Relaxed structures: Co4PtNi4

One point defect at a time was put into Co4PtNi4: Co vacancy; Ni vacancy. The perfect cell has 27 atoms. Its lattice was held, and the atoms relaxed.

A neutral Co vacancy in Co4PtNi4 (I4/mmm), 27-atom cell, spin-polarized, relaxed in r2SCAN:
{"group": "Imm2", "cell": {"a": 7.52, "b": 10.699, "c": 7.52}, "sites": [["Co", "2a", 0, 0, 0.3396], ["Co", "4c", 0.1594, 0.5, 0.4981], ["Co", "4d", 0, 0.3324, 0.3436], ["Co", "4d", 0, 0.3328, 0.6603], ["Co", "8e", 0.1585, 0.1645, 0.501], ["Ni", "4c", 0.1713, 0.5, 0.828], ["Ni", "4c", 0.1765, 0.5, 0.1724], ["Ni", "8e", 0.1716, 0.1658, 0.1711], ["Ni", "8e", 0.1722, 0.1682, 0.8284], ["Pt", "2a", 0, 0, 0.9915], ["Pt", "4d", 0, 0.3341, 0.0015]]}

A neutral Co vacancy in Co4PtNi4 (I4/mmm), 27-atom cell, spin-polarized, relaxed in PBEsol:
{"group": "Imm2", "cell": {"a": 7.483, "b": 10.578, "c": 7.483}, "sites": [["Co", "2a", 0, 0, 0.343], ["Co", "4c", 0.1598, 0.5, 0.4988], ["Co", "4d", 0, 0.333, 0.6595], ["Co", "4d", 0, 0.334, 0.3413], ["Co", "8e", 0.158, 0.1662, 0.5002], ["Ni", "4c", 0.1727, 0.5, 0.8289], ["Ni", "4c", 0.176, 0.5, 0.1726], ["Ni", "8e", 0.1713, 0.1664, 0.1709], ["Ni", "8e", 0.1725, 0.1681, 0.8291], ["Pt", "2a", 0, 0, 0.9934], ["Pt", "4d", 0, 0.3344, 0.0009]]}

A neutral Ni vacancy in Co4PtNi4 (I4/mmm), 27-atom cell, spin-polarized, relaxed in r2SCAN:
{"group": "Fmm2", "cell": {"a": 10.635, "b": 10.699, "c": 10.635}, "sites": [["Co", "8d", 0.168, 0, 0.1727], ["Co", "8d", 0.1707, 0, 0.83], ["Co", "16e", 0.1707, 0.166, 0.6703], ["Co", "16e", 0.171, 0.1669, 0.3293], ["Ni", "4a", 0, 0, 0.6713], ["Ni", "8c", 0, 0.1674, 0.8282], ["Ni", "8c", 0, 0.1681, 0.1719], ["Ni", "8d", 0.1745, 0, 0.5006], ["Ni", "16e", 0.171, 0.1677, 0.0005], ["Pt", "4a", 0, 0, 0.0016], ["Pt", "8c", 0, 0.162, 0.4961]]}

A neutral Ni vacancy in Co4PtNi4 (I4/mmm), 27-atom cell, spin-polarized, relaxed in PBEsol:
{"group": "Fmm2", "cell": {"a": 10.578, "b": 10.583, "c": 10.583}, "sites": [["Co", "8c", 0, 0.1689, 0.8283], ["Co", "8c", 0, 0.17, 0.1707], ["Co", "16e", 0.1664, 0.1704, 0.33], ["Co", "16e", 0.1666, 0.1713, 0.6703], ["Ni", "4a", 0, 0, 0.329], ["Ni", "8c", 0, 0.1747, 0.4992], ["Ni", "8d", 0.1661, 0, 0.827], ["Ni", "8d", 0.1678, 0, 0.1715], ["Ni", "16e", 0.1678, 0.1706, 0.9995], ["Pt", "4a", 0, 0, 0.9986], ["Pt", "8d", 0.1616, 0, 0.504]]}
